Relaxed structures: InAl5N6

The amount of C in InAl5N6 was varied, by putting it in place of one N atom (site 4 of 6) in cells of 36 and 12 atoms. In each cell the atoms and the lattice relaxed.

C substituting for N (site 4 of 6) in InAl5N6 (P3m1), 5.56% C, spin-polarized, relaxed in PBEsol (VASP):
{"group": "P31m", "cell": {"a": 5.532, "c": 15.418}, "sites": [["Al", "1a", 0, 0, 0.3501], ["Al", "1a", 0, 0, 0.667], ["Al", "1a", 0, 0, 0.9868], ["Al", "2b", "1/3", "2/3", 0.3465], ["Al", "2b", "1/3", "2/3", 0.6657], ["Al", "2b", "1/3", "2/3", 0.9871], ["Al", "3c", 0, 0.6556, 0.5069], ["Al", "3c", 0, 0.6666, 0.8269], ["C", "1a", 0, 0, 0.537], ["In", "3c", 0, 0.6684, 0.1653], ["N", "1a", 0, 0, 0.2267], ["N", "1a", 0, 0, 0.8639], ["N", "2b", "1/3", "2/3", 0.2244], ["N", "2b", "1/3", "2/3", 0.5437], ["N", "2b", "1/3", "2/3", 0.8641], ["N", "3c", 0, 0.6635, 0.3823], ["N", "3c", 0, 0.6662, 0.704], ["N", "3c", 0, 0.6669, 0.0232]]}

C substituting for N (site 4 of 6) in InAl5N6 (P3m1), 16.7% C, spin-polarized, relaxed in PBEsol (VASP):
12
Lattice="1.5884 -2.7512 0 -3.1768 0 0 0 0 -15.8736" pbc="T T T"
Al 0 -1.834 -15.679
N 0 -1.834 -13.797
Al 0 0 -13.193
N 0 0 -11.312
Al 0 -1.834 -10.699
C 0 -1.834 -8.695
Al 0 0 -7.859
N 0 0 -5.965
Al 0 -1.834 -5.386
N 0 -1.834 -3.514
In 0 0 -2.561
N 0 0 -0.392
